Hexagonal Nd2Ni12P7 from first principles

The starting structure is Materials Project mp-1191438.

Method
VASP relaxed the atoms and the lattice in PBE, with PBE PAW potentials (P, Ni_pv, Nd_3), a 520 eV cutoff, Gaussian smearing of 0.1 eV and 4×4×7 k-points along the computed cell's own vectors. The spins are collinear and spin–orbit coupling is left out, so no moment has an orbital part. An atom's moment is the part within a sphere round it, so the atoms' moments needn't add up to the cell's.

Computing times, on virtual CPUs of a shared Intel Xeon server
Method | k-points | Work | Runs | Total CPU time
PBE (VASP) | 4×4×7 | 1 cell of 21 atoms, relaxed | 4 | 4.7 h
A total includes any relaxation, mostly from another method's geometry, and further runs for band edges, spin states, other properties or references, whose cells and meshes can differ.

The 4f electrons of Nd are frozen in the core, as in Nd³⁺, so no computed moment includes theirs. By Hund's rules the free ion has 3.27 μB, from spin and orbit together, and a crystal's field can lower that. The PBE formation energy is against the pure elements, each relaxed by the same method, and has no fitted corrections. In a test on known compounds, such values lay typically 0.05 eV per atom from measured enthalpies, and over 0.18 in one case of ten. It doesn't show whether the crystal is stable against other compounds.

Results
Net spin moment of the 21-atom cell, without the 4f electrons of Nd: PBE gives 0.00 μB
Formation energy: PBE gives −0.753 eV/atom
Volume: PBE gives 12.73 Å³ per atom

In PBE the state given has no atom with a moment of 0.1 μB or more, and no gap or one of under 0.1 eV. Its spins started with sizes of 1.5 μB on Ni. The crystal was first relaxed from a start with parallel spins, and two other patterns of signs were then tried at that geometry. Both ended with much the same moments as the first. An order that wasn't tried may lie lower. The relaxation kept the symmetry of the atoms and their starting spins. Any distortions of under 0.02 Å were then averaged out.

Structure
The crystal is hexagonal, P-6 (No. 174), with a = 9.079 Å, c = 3.744 Å. These and the sites are of the conventional cell, and the computed one has 21 atoms.

Element | Site | Position | Spin moment in PBE, without the 4f electrons of Nd (μB)
P | 3j | 0.2260, 0.2636, 0 | 0.00
P | 3k | 0.4365, 0.0661, 1/2 | 0.00
P | 1c | 1/3, 2/3, 0 | 0.00
Ni | 3j | 0.2737, 0.0394, 0 | 0.00
Ni | 3j | 0.0608, 0.5430, 0 | 0.00
Ni | 3k | 0.3813, 0.2875, 1/2 | 0.00
Ni | 3k | 0.2165, 0.4565, 1/2 | 0.00
Nd | 1e | 2/3, 1/3, 0 | 0.00
Nd | 1b | 0, 0, 1/2 | 0.00